Relaxed structures: Nb3SnO6

In Nb3SnO6, every Sn atom was replaced by V, Mn, Ge or Pb. Each began in the structure of Nb3SnO6, and the atoms and the lattice relaxed within its symmetry.

Nb3VO6 (P6322), spin-polarized, relaxed in PBEsol (VASP):
{"group": "P6_322", "cell": {"a": 5.023, "c": 10.39}, "sites": [["Nb", "2a", 0, 0, 0], ["Nb", "4f", "1/3", "2/3", 0.5129], ["O", "12i", 0.0255, 0.3511, 0.3772], ["V", "2c", "1/3", "2/3", 0.25]]}

Nb3MnO6 (P6322), spin-polarized, relaxed in PBEsol (VASP):
{"group": "P6_322", "cell": {"a": 5.046, "c": 10.632}, "sites": [["Mn", "2c", "1/3", "2/3", 0.25], ["Nb", "2a", 0, 0, 0], ["Nb", "4f", "1/3", "2/3", 0.5114], ["O", "12i", 0.0195, 0.3465, 0.3821]]}

Nb3GeO6 (P6322), relaxed in PBEsol (VASP):
{"group": "P6_322", "cell": {"a": 5.061, "c": 11.699}, "sites": [["Ge", "2c", "1/3", "2/3", 0.25], ["Nb", "2a", 0, 0, 0], ["Nb", "4f", "1/3", "2/3", 0.5077], ["O", "12i", 0.0147, 0.3434, 0.3939]]}

Nb3PbO6 (P6322), relaxed in PBEsol (VASP):
{"group": "P6_322", "cell": {"a": 5.075, "c": 12.739}, "sites": [["Nb", "2a", 0, 0, 0], ["Nb", "4f", "1/3", "2/3", 0.5049], ["O", "12i", 0.0083, 0.3384, 0.4028], ["Pb", "2c", "1/3", "2/3", 0.25]]}

Nb3GeO6 (P6322), held on the lattice of Nb3SnO6, relaxed in r2SCAN (VASP):
{"group": "P6_322", "cell": {"a": 5.091, "c": 12.564}, "sites": [["Ge", "2c", "1/3", "2/3", 0.25], ["Nb", "2a", 0, 0, 0], ["Nb", "4f", "1/3", "2/3", 0.5061], ["O", "12i", 0.0146, 0.3446, 0.4001]]}

Nb3GeO6 (P6322), held on the lattice of Nb3SnO6, relaxed in PBEsol (VASP):
{"group": "P6_322", "cell": {"a": 5.067, "c": 12.471}, "sites": [["Ge", "2c", "1/3", "2/3", 0.25], ["Nb", "2a", 0, 0, 0], ["Nb", "4f", "1/3", "2/3", 0.506], ["O", "12i", 0.0146, 0.3443, 0.3997]]}
